Crystal record: Cs2Ag2SeTe (P-6m2)

Cs2Ag2SeTe was built from Rb2Ag2SeTe (P-6m2) by replacing Rb by Cs.

How was it computed?
Our DFT code relaxed the cell in r2SCAN, with our DFT code's soft PAW datasets, plane waves to 500 eV, Gaussian smearing of 0.02 eV. A copy was also relaxed with the hybrid HSE06 (our DFT code), PBEsol (our DFT code) and the machine-learned potential MACE-MPA-0.

Computing times, on virtual CPUs of a shared AMD EPYC server
Method | k-points | One run
r2SCAN (our DFT code) | 7×7×3 | 51 s on 1 CPU
r2SCAN (VASP) | 7×7×3 | not given
PBEsol (our DFT code) | 7×7×3 | 34 s on 1 CPU
SCAN (GPAW) | 7×7×3 | not given
SCAN+rVV10 (VASP) | 7×7×3 | not given
HISS (our DFT code) | 4×4×2 | 84 s on 1 CPU
HSE06 (our DFT code) | 4×4×2 | 75 s on 1 CPU
MACE-MPA-0 | n/a | under 1 s on 1 CPU
One run is the wall time to compute the 6-atom cell from scratch, at fixed geometry with those k-points, plus any analysis of its bands, orbitals and charges, which differs between methods. Semilocal runs correct the energies, forces and stresses of HISS (our DFT code) and HSE06 (our DFT code) for a coarse k-mesh, and a single run's time leaves them out.

Spin-orbit coupling is left out of the properties listed below, though the crystal holds Te. The HSE06 k-mesh is coarse, which can put its gap about 0.1 eV off.

What does the calculation predict?
Property | r2SCAN | HSE06 | PBEsol | MACE-MPA-0
Band gap (eV) | 0.37 | 0.83 | 0.00 | n/a
Formation energy (eV/atom) | −0.796 | −0.781 | −0.647 | −0.691
Volume per atom (Å³) | 35.23 | 35.71 | 33.63 | 36.57
Bulk modulus (GPa) | n/a | n/a | 29 | 21
Harmonic-mean electron mass (m_e) | 0.120 | 0.150 | n/a | n/a
Harmonic-mean hole mass (m_e) | 0.20 | 0.24 | n/a | n/a
Shear modulus (GPa) | n/a | n/a | 15 | 12
Debye temperature from elasticity (K) | n/a | n/a | 168 | 154
Highest TO phonon at Γ (cm⁻¹) | 150 | n/a | 162 | 149

In r2SCAN the gap is direct; the valence edge is mainly Te p and Ag d. The hybrid HISS in our DFT code disagrees on the band gap, giving 1.17 eV.

What is known of its stability?
At 0 K, r2SCAN finds no imaginary vibration at the zone centre.

Where are the atoms?
The crystal is hexagonal (P-6m2). Its primitive cell in extended XYZ format, in Å:
6
Lattice="2.3638 0 4.0942 -4.7276 0 0 0 -10.9204 0" pbc="T T T"
Se 0 0 2.729
Cs 0 -2.623 0
Cs 0 -8.297 0
Ag -2.364 0 1.365
Ag 0 -5.46 2.729
Te -2.364 -5.46 1.365